Relaxed structures: CuPt

Shear strain was applied to CuPt between [100] and [001]. The strain is the decrease of the right angle between them, in hundredths of a radian. Indices refer to the conventional cell of the ordered crystal (P4/mmm). On the cubic axes of the simpler crystal in which Cu and Pt aren't told apart, [001] is of the type <100> and [100] is of the type <110>. Only the atoms relaxed in the strained cells.

CuPt (P4/mmm), relaxed in r2SCAN (VASP):
{"group": "P4/mmm", "cell": {"a": 2.742, "c": 10.731}, "sites": [["Cu", "1c", 0.5, 0.5, 0], ["Cu", "2g", 0, 0, 0.144], ["Pt", "1b", 0, 0, 0.5], ["Pt", "2h", 0.5, 0.5, 0.3094]]}

CuPt (P4/mmm), +0.75% shear strain between [100] and [001], relaxed in r2SCAN (VASP):
{"group": "P2/m", "cell": {"a": 2.742, "b": 2.742, "c": 10.732, "beta": 90.43}, "sites": [["Cu", "1h", 0.5, 0.5, 0.5], ["Cu", "2m", 0.0008, 0, 0.6439], ["Pt", "1a", 0, 0, 0], ["Pt", "2n", 0.4984, 0.5, 0.1906]]}

CuPt (P4/mmm), +0.75% shear strain between [100] and [001], relaxed in PBE (VASP):
{"group": "P2/m", "cell": {"a": 2.758, "b": 2.758, "c": 10.92, "beta": 90.43}, "sites": [["Cu", "1h", 0.5, 0.5, 0.5], ["Cu", "2m", 0.0007, 0, 0.6465], ["Pt", "1a", 0, 0, 0], ["Pt", "2n", 0.4986, 0.5, 0.188]]}

CuPt (P4/mmm), +1.5% shear strain between [100] and [001], relaxed in r2SCAN (VASP):
{"group": "P2/m", "cell": {"a": 2.742, "b": 2.742, "c": 10.732, "beta": 90.86}, "sites": [["Cu", "1h", 0.5, 0.5, 0.5], ["Cu", "2m", 0.0014, 0, 0.6439], ["Pt", "1a", 0, 0, 0], ["Pt", "2n", 0.4968, 0.5, 0.1906]]}

CuPt (P4/mmm), +1.5% shear strain between [100] and [001], relaxed in PBE (VASP):
{"group": "P2/m", "cell": {"a": 2.758, "b": 2.758, "c": 10.92, "beta": 90.86}, "sites": [["Cu", "1h", 0.5, 0.5, 0.5], ["Cu", "2m", 0.0013, 0, 0.6465], ["Pt", "1a", 0, 0, 0], ["Pt", "2n", 0.4975, 0.5, 0.188]]}

CuPt (P4/mmm), +2.25% shear strain between [100] and [001], relaxed in r2SCAN (VASP):
{"group": "P2/m", "cell": {"a": 2.742, "b": 2.742, "c": 10.732, "beta": 91.29}, "sites": [["Cu", "1h", 0.5, 0.5, 0.5], ["Cu", "2m", 0.0023, 0, 0.6439], ["Pt", "1a", 0, 0, 0], ["Pt", "2n", 0.4949, 0.5, 0.1907]]}

CuPt (P4/mmm), +2.25% shear strain between [100] and [001], relaxed in PBE (VASP):
{"group": "P2/m", "cell": {"a": 2.758, "b": 2.758, "c": 10.921, "beta": 91.29}, "sites": [["Cu", "1h", 0.5, 0.5, 0.5], ["Cu", "2m", 0.0018, 0, 0.6465], ["Pt", "1a", 0, 0, 0], ["Pt", "2n", 0.4964, 0.5, 0.1881]]}
